Relaxed structures: Li2O

Hydrostatic pressure was applied to Li2O. The atoms and the lattice relaxed at each pressure.

Li2O (Fm-3m), relaxed in PBE (CP2K):
{"group": "Fm-3m", "cell": {"a": 4.658}, "sites": [["Li", "8c", 0.25, 0.25, 0.25], ["O", "4a", 0, 0, 0]]}

Li2O (Fm-3m), at 2.5 GPa, relaxed in PBEsol (VASP):
{"group": "Fm-3m", "cell": {"a": 4.543}, "sites": [["Li", "8c", 0.25, 0.25, 0.25], ["O", "4a", 0, 0, 0]]}

Li2O (Fm-3m), at 2.5 GPa, relaxed in PBE (CP2K):
{"group": "Fm-3m", "cell": {"a": 4.609}, "sites": [["Li", "8c", 0.25, 0.25, 0.25], ["O", "4a", 0, 0, 0]]}

Li2O (Fm-3m), at 5 GPa, relaxed in PBEsol (VASP):
{"group": "Fm-3m", "cell": {"a": 4.505}, "sites": [["Li", "8c", 0.25, 0.25, 0.25], ["O", "4a", 0, 0, 0]]}

Li2O (Fm-3m), at 5 GPa, relaxed in PBE (CP2K):
{"group": "Fm-3m", "cell": {"a": 4.565}, "sites": [["Li", "8c", 0.25, 0.25, 0.25], ["O", "4a", 0, 0, 0]]}

Li2O (Fm-3m), at 10 GPa, relaxed in PBEsol (VASP):
{"group": "Fm-3m", "cell": {"a": 4.438}, "sites": [["Li", "8c", 0.25, 0.25, 0.25], ["O", "4a", 0, 0, 0]]}

Li2O (Fm-3m), at 10 GPa, relaxed in LDA (Quantum ESPRESSO):
{"group": "Fm-3m", "cell": {"a": 4.367}, "sites": [["Li", "8c", 0.25, 0.25, 0.25], ["O", "4a", 0, 0, 0]]}

Li2O (Fm-3m), at 10 GPa, relaxed in PBE (CP2K):
{"group": "Fm-3m", "cell": {"a": 4.491}, "sites": [["Li", "8c", 0.25, 0.25, 0.25], ["O", "4a", 0, 0, 0]]}
